Relaxed structures: Co7Ni2Cu

Hydrostatic pressure was applied to Co7Ni2Cu. The atoms and the lattice relaxed at each pressure.

Co7Ni2Cu (P3m1), at 4 GPa, spin-polarized, relaxed in PBEsol (VASP):
{"group": "P3m1", "cell": {"a": 2.442, "c": 19.888}, "sites": [["Co", "1b", "1/3", "2/3", 0.2519], ["Co", "1b", "1/3", "2/3", 0.6482], ["Co", "1b", "1/3", "2/3", 0.8491], ["Co", "1c", "2/3", "1/3", 0.1544], ["Co", "1c", "2/3", "1/3", 0.3508], ["Co", "1c", "2/3", "1/3", 0.551], ["Co", "1c", "2/3", "1/3", 0.9455], ["Cu", "1b", "1/3", "2/3", 0.05], ["Ni", "1b", "1/3", "2/3", 0.4507], ["Ni", "1c", "2/3", "1/3", 0.7486]]}

Co7Ni2Cu (P3m1), at 8 GPa, spin-polarized, relaxed in PBEsol (VASP):
{"group": "P3m1", "cell": {"a": 2.429, "c": 19.783}, "sites": [["Co", "1b", "1/3", "2/3", 0.2518], ["Co", "1b", "1/3", "2/3", 0.6482], ["Co", "1b", "1/3", "2/3", 0.8491], ["Co", "1c", "2/3", "1/3", 0.1543], ["Co", "1c", "2/3", "1/3", 0.3507], ["Co", "1c", "2/3", "1/3", 0.5509], ["Co", "1c", "2/3", "1/3", 0.9457], ["Cu", "1b", "1/3", "2/3", 0.0501], ["Ni", "1b", "1/3", "2/3", 0.4506], ["Ni", "1c", "2/3", "1/3", 0.7486]]}

Co7Ni2Cu (P3m1), at 12 GPa, spin-polarized, relaxed in PBEsol (VASP):
{"group": "P3m1", "cell": {"a": 2.418, "c": 19.682}, "sites": [["Co", "1b", "1/3", "2/3", 0.2517], ["Co", "1b", "1/3", "2/3", 0.6483], ["Co", "1b", "1/3", "2/3", 0.8492], ["Co", "1c", "2/3", "1/3", 0.154], ["Co", "1c", "2/3", "1/3", 0.3506], ["Co", "1c", "2/3", "1/3", 0.5509], ["Co", "1c", "2/3", "1/3", 0.9459], ["Cu", "1b", "1/3", "2/3", 0.0501], ["Ni", "1b", "1/3", "2/3", 0.4506], ["Ni", "1c", "2/3", "1/3", 0.7487]]}
